Mn6SiGe3 (R3m)

Mn6SiGe3 was modelled from Mn3Ge2 (R-3m) by replacing 25% of the Ge by Si in an ordered pattern.

Structure relaxed by r2SCAN in the program VASP. Relaxed separately: PBEsol (Quantum ESPRESSO) and the machine-learned potential PET-OMat-S.

Computing times, on virtual CPUs of a shared Intel Xeon server
Method | k-points | One run
r2SCAN (VASP) | 8×8×8 | not given
PBEsol (Quantum ESPRESSO) | 8×8×8 | 4.7 min on 16 CPUs
SCAN+rVV10 (VASP) | 8×8×8 | not given
PET-OMat-S | n/a | under 1 s on 1 CPU
PBEsol+DMFT (w2dynamics) | 8×8×8 | not given
One run is the wall time to compute the 10-atom cell from scratch, at fixed geometry with those k-points, plus any analysis of its bands, orbitals and charges, which differs between methods. DMFT's k-points and times are for primitive cells, which can have fewer atoms, and one run covers its bands and all the iterations of its loop.

r2SCAN tends to overstate a metal's moments. The formation energy's elemental references include antiferromagnetic fcc Mn. The spins were started parallel, and another order may lie lower.

Method | Formation energy (eV/atom) | Spin moment per atom (μB) | Volume per atom (Å³) | Bulk modulus (GPa)
r2SCAN | −0.097 | 1.58 | 14.61 | n/a
PBEsol | −0.183 | 0.60 | 12.82 | n/a
PET-OMat-S | −0.176 | n/a | 13.53 | 114

It has no band gap in r2SCAN, and the states at the Fermi level are mainly Mn d. Dynamical mean-field theory (PBEsol+DMFT in w2dynamics; U = 6 eV and J = 0.76 eV on Mn d) describes the paramagnet at 600 K. Such results depend on U and J. The paramagnet is a bad metal, in which d electrons of Mn scatter too strongly to form quasiparticles, so it has no mass enhancement. It has unscreened d moments of up to 2.1 μB.

At 0 K, PET-OMat-S finds no imaginary vibration in a supercell of 80 atoms.

The crystal is trigonal (R3m). Its primitive cell in JSON:
{"lattice_angstrom": [[-5.1395, 0.0, 0.0], [2.5697, -4.4509, 0.0], [2.5697, 1.4836, 6.3861]], "species": ["Mn", "Mn", "Mn", "Mn", "Mn", "Mn", "Si", "Ge", "Ge", "Ge"], "fractional": [[0.7109, 0.6055, 0.3164], [0.2878, 0.3931, 0.6809], [0.7109, 0.1054, 0.3164], [0.2878, 0.8947, 0.6809], [0.2111, 0.6055, 0.3164], [0.7863, 0.3931, 0.6809], [0.2395, 0.1198, 0.3593], [0.7666, 0.8833, 0.65], [0.6632, 0.3316, 0.9948], [0.3359, 0.6679, 0.0038]]}